Relaxed structures: YSi2TaO8

One point defect at a time was put into YSi2TaO8: Si vacancy (site 1 of 2); Si vacancy (site 2 of 2); H interstitial. The perfect cell has 36 atoms. Its lattice was held, and the atoms relaxed.

A neutral Si vacancy (site 1 of 2) in YSi2TaO8 (I-4m2), 36-atom cell, relaxed in PBE (GPAW):
{"group": "C2", "cell": {"a": 9.524, "b": 9.524, "c": 10.178, "beta": 117.9}, "sites": [["O", "4c", 0.012, 0.7598, 0.212], ["O", "4c", 0.0136, 0.3293, 0.702], ["O", "4c", 0.0185, 0.9626, 0.6365], ["O", "4c", 0.0265, 0.0724, 0.8742], ["O", "4c", 0.1277, 0.572, 0.4471], ["O", "4c", 0.1284, 0.8556, 0.6416], ["O", "4c", 0.1454, 0.5068, 0.9547], ["O", "4c", 0.1551, 0.2616, 0.1105], ["O", "4c", 0.1807, 0.8318, 0.0469], ["O", "4c", 0.1809, 0.263, 0.5523], ["O", "4c", 0.1876, 0.5046, 0.6986], ["O", "4c", 0.2024, 0.5697, 0.2129], ["Si", "2a", 0, 0.1643, 0], ["Si", "4c", 0.1658, 0.6655, 0.328], ["Si", "4c", 0.1666, 0.4173, 0.828], ["Ta", "2b", 0, 0.4164, 0.5], ["Ta", "4c", 0.1689, 0.9165, 0.8466], ["Y", "2a", 0, 0.6638, 0], ["Y", "4c", 0.1885, 0.1866, 0.3383]]}

A neutral Si vacancy (site 2 of 2) in YSi2TaO8 (I-4m2), 36-atom cell, spin-polarized, relaxed in PBE (GPAW):
{"group": "I-4m2", "cell": {"a": 6.735, "c": 17.99}, "sites": [["O", "8i", 0, 0.193, 0.3881], ["O", "8i", 0, 0.1957, 0.7253], ["O", "8i", 0, 0.2186, 0.0573], ["O", "8i", 0, 0.3214, 0.188], ["O", "8i", 0, 0.3235, 0.5198], ["O", "8i", 0, 0.3263, 0.8536], ["Si", "2c", 0, 0.5, 0.25], ["Si", "4e", 0, 0, 0.3307], ["Si", "4f", 0, 0.5, 0.5825], ["Ta", "2d", 0, 0.5, 0.75], ["Ta", "4f", 0, 0.5, 0.0861], ["Y", "2b", 0, 0, 0.5], ["Y", "4e", 0, 0, 0.1578]]}

A neutral H interstitial in YSi2TaO8 (I-4m2), 36-atom cell, spin-polarized, relaxed in PBE (GPAW):
37
Lattice="-6.7348 0 0 0 -6.7348 0 -3.3674 3.3674 8.9951" pbc="T T T"
O -4.493 0.007 0.299
O -2.141 0.092 0.305
O -4.606 -3.298 0.944
O -2.004 -3.349 1.021
Ta -6.655 -3.348 1.312
Si -3.319 0.067 1.447
O -6.63 -5.399 1.875
O -6.804 -1.295 1.927
O -3.38 -5.482 2.583
O -3.263 -1.107 2.597
Y -3.455 -3.279 2.949
Si -6.684 0.032 2.901
O -5.651 -3.251 3.241
H -1.371 -4.751 3.617
O -8.006 -3.748 3.555
O -5.405 -0.007 3.943
O -7.984 0.248 3.922
Ta -3.369 0.058 4.433
Si -6.661 -3.359 4.514
O -3.453 -4.614 4.919
O -3.312 -2.027 4.902
O -6.78 -2.132 5.557
O -6.518 -4.503 5.656
Si -3.329 -3.317 5.942
Y -6.69 0.044 5.943
O -8.885 0.09 6.239
O -4.507 -0.011 6.273
O -8.743 -3.381 6.941
O -4.615 -3.245 6.986
Si -3.313 0.032 7.386
Ta -6.671 -3.325 7.477
O -6.684 -1.257 7.918
O -6.635 1.342 7.937
O -3.269 -1.144 8.532
O -3.331 1.2 8.549
Y -10.053 -3.339 8.92
Si -6.644 0.039 8.947
